Relaxed structures: AuCuSn2

Films of AuCuSn2 with (010) faces were cut to different thicknesses. Each has the bulk's composition, and bare surfaces. Indices refer to the conventional cell of the ordered crystal (Pnnm). On the hexagonal axes of the simpler crystal in which Cu and Au aren't told apart, (010) is of the type {10-10}. The in-plane lattice was held at the bulk's, and all atoms relaxed.

The (010) surface of AuCuSn2 (Pnnm), 3.6 Å film, relaxed in PBEsol (GPAW):
4
Lattice="4.3088 0 0 0 5.2465 0 0 0 15.3272" pbc="T T F"
Sn 0 4.034 6.77
Cu 2.154 0 7.664
Au 2.154 2.623 7.664
Sn 0 1.212 8.557

The (010) surface of AuCuSn2 (Pnnm), 7.3 Å film, relaxed in PBEsol (GPAW):
8
Lattice="4.3088 0 0 0 5.2465 0 0 0 18.9755" pbc="T T F"
Sn 0 4.072 6.749
Au 2.154 2.588 7.64
Cu 2.154 5.205 7.825
Sn 0 1.251 8.728
Sn 2.154 3.874 10.247
Cu 0 2.582 11.15
Au 0 5.211 11.335
Sn 2.154 1.449 12.227

The (010) surface of AuCuSn2 (Pnnm), 10.9 Å film, relaxed in PBEsol (GPAW):
12
Lattice="4.3088 0 0 0 5.2465 0 0 0 22.6238" pbc="T T F"
Sn 0 3.825 6.647
Cu 2.154 5.056 7.733
Au 2.154 2.446 7.777
Sn 0 1.005 8.714
Sn 2.154 3.813 10.203
Au 0 0 11.312
Cu 0 2.623 11.312
Sn 2.154 1.434 12.421
Sn 0 4.241 13.91
Au 2.154 2.8 14.847
Cu 2.154 0.19 14.89
Sn 0 1.421 15.977

The (010) surface of AuCuSn2 (Pnnm), 14.6 Å film, relaxed in PBEsol (GPAW):
16
Lattice="4.3088 0 0 0 5.2465 0 0 0 26.272" pbc="T T F"
Sn 0 4.025 6.67
Au 2.154 2.578 7.709
Cu 2.154 5.199 7.797
Sn 0 1.197 8.76
Sn 2.154 3.862 10.193
Au 0 0.05 11.319
Cu 0 2.65 11.316
Sn 2.154 1.425 12.491
Sn 0 4.049 13.781
Cu 2.154 0.027 14.956
Au 2.154 2.673 14.953
Sn 0 1.239 16.079
Sn 2.154 3.821 17.512
Cu 0 2.576 18.475
Au 0 5.201 18.563
Sn 2.154 1.402 19.603
